Tetragonal Ba4SbTe2I from first principles

Ba4SbTe2I was modelled from Ba4SbTe2Cl (I4/mmm) by replacing Cl by I.

Method
Structure relaxed by r2SCAN in the program VASP. Relaxed separately: the hybrid HSE06 (VASP), PBEsol (GPAW) and the machine-learned potential PET-MAD-S 1.6+D3(BJ).

Computing times, on virtual CPUs of a shared Intel Xeon server
Method | k-points | One run
r2SCAN (VASP) | 5×5×5 | not given
r2SCAN (GPAW) | 5×5×5 | 17 min on 8 CPUs
PBEsol (GPAW) | 5×5×5 | 7.1 min on 2 CPUs
r2SCAN+rVV10 (VASP) | 5×5×5 | not given
DD-PBE0 (VASP) | 3×3×3 | not given
HSE06 (VASP) | 3×3×3 | not given
PET-MAD-S 1.6+D3(BJ) | n/a | under 1 s on 1 CPU
One run is the wall time to compute the 8-atom cell from scratch, at fixed geometry with those k-points, plus any analysis of its bands, orbitals and charges, which differs between methods. One run of DD-PBE0 (VASP) leaves out the run for its permittivity. Semilocal runs correct the energies, forces and stresses of HSE06 (VASP) for a coarse k-mesh, and a single run's time leaves them out.

Spin-orbit coupling is left out of the properties listed below, though the crystal holds I, Sb and Te. The formation energy's elemental references include the I2 molecule. The HSE06 k-mesh is coarse, which can put its gap about 0.05 eV off.

Properties
Property | Method and value
Band gap (eV) | r2SCAN gives 0.92, HSE06 gives 1.22, PBEsol gives 0.47
Formation energy (eV/atom) | r2SCAN gives −1.918, HSE06 gives −1.830, PBEsol gives −1.616, PET-MAD-S 1.6+D3(BJ) gives −1.978
Volume per atom (Å³) | r2SCAN gives 44.70, HSE06 gives 44.45, PBEsol gives 42.63, PET-MAD-S 1.6+D3(BJ) gives 43.51
Bulk modulus (GPa) | r2SCAN gives 27, PBEsol gives 28, PET-MAD-S 1.6+D3(BJ) gives 28
Harmonic-mean hole mass (m_e) | PBEsol gives 0.32
Shear modulus (GPa) | r2SCAN gives 16, PBEsol gives 16, PET-MAD-S 1.6+D3(BJ) gives 17

In r2SCAN the gap is nearly direct; the valence edge is mainly Sb p; the conduction edge is mainly Ba d.

Stability
At 0 K, PBEsol finds no imaginary vibration at the zone centre.

Structure
The crystal is tetragonal (I4/mmm). Its primitive cell in extended XYZ format, in Å:
8
Lattice="-3.5371 3.5371 7.1466 3.5371 -3.5371 7.1466 3.5371 3.5371 -7.1466" pbc="T T T"
I 0 0 7.147
Sb 0 0 0
Te 0 3.537 3.573
Te 3.537 0 3.573
Ba 0 3.537 0
Ba 3.537 0 0
Ba 0 0 3.369
Ba 0 0 10.924